Relaxed structures: ZnO

Hydrostatic pressure was applied to ZnO. The atoms and the lattice relaxed at each pressure.

ZnO (F-43m), at 1.5 GPa, relaxed in PBEsol (Quantum ESPRESSO):
{"group": "F-43m", "cell": {"a": 4.536}, "sites": [["O", "4d", 0.25, 0.25, 0.75], ["Zn", "4a", 0, 0, 0]]}

ZnO (F-43m), at 3 GPa, relaxed in PBEsol (Quantum ESPRESSO):
{"group": "F-43m", "cell": {"a": 4.521}, "sites": [["O", "4d", 0.25, 0.25, 0.75], ["Zn", "4a", 0, 0, 0]]}

ZnO (F-43m), at 6 GPa, relaxed in PBEsol (Quantum ESPRESSO):
{"group": "F-43m", "cell": {"a": 4.494}, "sites": [["O", "4d", 0.25, 0.25, 0.75], ["Zn", "4a", 0, 0, 0]]}

ZnO (F-43m), at 6 GPa, relaxed in PBE (VASP):
{"group": "F-43m", "cell": {"a": 4.563}, "sites": [["O", "4d", 0.25, 0.25, 0.75], ["Zn", "4a", 0, 0, 0]]}
